Computed properties of HfZrPt2Se4Te4 (Cm)

HfZrPt2Se4Te4 was derived from HfPtSe2Te2 (P3m1; itself made from PtSe2 by substitution) by replacing 50% of the Hf by Zr in an ordered pattern.

Method
The geometry is from r2SCAN+D3(BJ) (our DFT code, 500 eV cutoff) under symmetry constraints. Values from the hybrid HSE06+D3(BJ) (our DFT code) and rVV10 (our DFT code) follow a separate relaxation.

Computing times, on virtual CPUs of a shared AMD EPYC server
Method | k-points | One run
r2SCAN+D3(BJ) (our DFT code) | 7×7×7 | 5.5 min on 2 CPUs
rVV10 (our DFT code) | 7×7×7 | 3.3 min on 2 CPUs
r2SCAN (our DFT code) | 7×7×7 | 3 min on 2 CPUs
SCAN+rVV10 (VASP) | 7×7×7 | not given
HSE06+D3(BJ) (our DFT code) | 7×7×7 | 2.2 min on 16 CPUs
One run is the wall time to compute the 12-atom cell from scratch, at fixed geometry with those k-points, plus any analysis of its bands, orbitals and charges, which differs between methods.

HSE06+D3(BJ) (our DFT code): In tests on layered crystals, this functional made a layer's own lattice about 1% too small, and put the layers about 3% too close. HSE06+D3(BJ) tends to make a metal's bands too wide and its moments too large, so a GGA is often nearer to measurement. The density of states is a broadened average over interpolated bands, and can be 20% or more from the value at the Fermi level itself.

Properties
Formation energy (eV/atom): r2SCAN+D3(BJ) gives −0.842, HSE06+D3(BJ) gives −0.854, rVV10 gives −0.678
Volume per atom (Å³): r2SCAN+D3(BJ) gives 25.81, HSE06+D3(BJ) gives 23.59, rVV10 gives 26.58
Bulk modulus (GPa): rVV10 gives 39
Density of states within 0.4 eV of E_F (states/eV per atom): r2SCAN+D3(BJ) gives 0.18, HSE06+D3(BJ) gives 0.15, rVV10 gives 0.26

It has no band gap in r2SCAN+D3(BJ), and the states at the Fermi level are mainly Zr d, Se p and Te p. It has none in HSE06+D3(BJ) either. Local-orbital vdW-DF2 in the program SIESTA disagrees on the volume per atom, giving 30.14 Å³.

Stability
At 0 K, r2SCAN+D3(BJ) finds no imaginary vibration at the zone centre.

Structure
The crystal is monoclinic (Cm). Its primitive cell in POSCAR format:
HfZrPt2Se4Te4
1.0
-1.9329 3.3479 0
-5.7941 -3.3452 -0.0004
3.864 -0.0011 11.9729
Se Te Zr Hf Pt
4 4 1 1 2
Direct
0.5557 0.8893 0.1115
0.0557 0.3889 0.1115
0.8168 0.146 0.6336
0.3161 0.6531 0.6321
0.1776 0.8428 0.3553
0.6775 0.3456 0.355
0.4439 0.1105 0.8877
0.9439 0.6104 0.8878
0.2541 0.254 0.5082
0.754 0.7548 0.5081
0.0023 0.0023 0.0046
0.5023 0.5023 0.0047